Crystal record: LaYGeI2 (P2/m)

LaYGeI2 was built from La2GeI2 (R-3m) by replacing 50% of the La by Y in an ordered pattern.

Method
The geometry is from PBE+D3(BJ) (our DFT code, 420 eV cutoff) under symmetry constraints. Single-point runs followed with the hybrid PBEsol0 (VASP).

Computing times, on virtual CPUs of a shared Intel Xeon (Granite Rapids) server
Method | k-points | One run
PBE+D3(BJ) (our DFT code) | 5×3×2 | 67 s on 1 CPU
r2SCAN+rVV10 (our DFT code) | 5×3×2 | 68 s on 1 CPU
PBEsol0 (VASP) | 3×2×1 | not given
One run is the wall time to compute the 10-atom cell from scratch, at fixed geometry with those k-points, plus any analysis of its bands, orbitals and charges, which differs between methods.

The PBEsol0 k-mesh misses a band edge, which was reached by a step of 0.50 eV along the PBE+D3(BJ) bands. Spin-orbit coupling is left out of the properties listed below, though the crystal holds I. The formation energy's elemental references include the I2 molecule.

Structure
The crystal is monoclinic (P2/m). Its primitive cell in JSON:
{"lattice_angstrom": [[-2.1594, -3.7401, 0.0], [-6.4767, 3.7393, 0.0088], [2.1694, -1.2525, -10.5538]], "species": ["Ge", "Ge", "I", "I", "I", "I", "Y", "Y", "La", "La"], "fractional": [[0.0, 0.0, 0.0], [0.5, 0.5, 0.0], [0.0, 0.1999, 0.6632], [0.5, 0.7377, 0.6496], [0.0, 0.8001, 0.3368], [0.5, 0.2623, 0.3504], [0.5, 0.8822, 0.1436], [0.5, 0.1178, 0.8564], [0.0, 0.3878, 0.1625], [0.0, 0.6122, 0.8375]]}

Properties
Method | Band gap (eV) | Formation energy (eV/atom) | Volume per atom (Å³) | Bulk modulus (GPa)
PBE+D3(BJ) | 0.15 | −1.450 | 34.08 | 26
PBEsol0 | 1.21 | n/a | n/a | n/a

The PBE+D3(BJ) gap is so narrow that the bands may be crossed or inverted. The machine-learned potential PET-OMAD-S+D3(BJ) disagrees on the volume per atom, giving 31.50 Å³.

Stability
At 0 K, PBE+D3(BJ) finds no imaginary vibration at the zone centre. Its PBE+D3(BJ) energy of mixing from La2GeI2 and Y2GeI2 in the R-3m structure is +10 meV/atom.